Relaxed structures: CdSn3O4

In CdSn3O4, every Cd atom was replaced by Mg, Zn or Ge. Each began in the structure of CdSn3O4, and the atoms and the lattice relaxed within its symmetry.

CdSn3O4 (P4mm), unstable to distortion according to a learned potential, relaxed in rVV10:
{"group": "P4mm", "cell": {"a": 3.966, "c": 9.465}, "sites": [["Cd", "1b", 0.5, 0.5, 0.3922], ["O", "2c", 0, 0.5, 0.0051], ["O", "2c", 0, 0.5, 0.4968], ["Sn", "1a", 0, 0, 0.1199], ["Sn", "1a", 0, 0, 0.6067], ["Sn", "1b", 0.5, 0.5, 0.8774]]}

MgSn3O4 (P4mm), unstable to distortion according to a learned potential, relaxed in rVV10:
{"group": "P4mm", "cell": {"a": 3.907, "c": 9.606}, "sites": [["Mg", "1b", 0.5, 0.5, 0.4397], ["O", "2c", 0, 0.5, 0.4861], ["O", "2c", 0, 0.5, 0.9982], ["Sn", "1a", 0, 0, 0.1166], ["Sn", "1a", 0, 0, 0.6016], ["Sn", "1b", 0.5, 0.5, 0.8737]]}

ZnSn3O4 (P4mm), unstable to distortion according to a learned potential, relaxed in rVV10:
{"group": "P4mm", "cell": {"a": 3.909, "c": 9.482}, "sites": [["O", "2c", 0, 0.5, 0.0032], ["O", "2c", 0, 0.5, 0.4821], ["Sn", "1a", 0, 0, 0.1245], ["Sn", "1a", 0, 0, 0.6007], ["Sn", "1b", 0.5, 0.5, 0.8787], ["Zn", "1b", 0.5, 0.5, 0.4255]]}

GeSn3O4 (P4mm), unstable to distortion according to a learned potential, relaxed in rVV10:
{"group": "P4mm", "cell": {"a": 3.834, "c": 9.68}, "sites": [["Ge", "1b", 0.5, 0.5, 0.3877], ["O", "2c", 0, 0.5, 0.0055], ["O", "2c", 0, 0.5, 0.4888], ["Sn", "1a", 0, 0, 0.1286], ["Sn", "1a", 0, 0, 0.6113], ["Sn", "1b", 0.5, 0.5, 0.8836]]}

GeSn3O4 (P4mm), held on the lattice of CdSn3O4, relaxed in rVV10:
{"group": "P4mm", "cell": {"a": 3.966, "c": 9.464}, "sites": [["Ge", "1b", 0.5, 0.5, 0.3912], ["O", "2c", 0, 0.5, 0.0048], ["O", "2c", 0, 0.5, 0.4897], ["Sn", "1a", 0, 0, 0.1259], ["Sn", "1a", 0, 0, 0.6097], ["Sn", "1b", 0.5, 0.5, 0.8843]]}
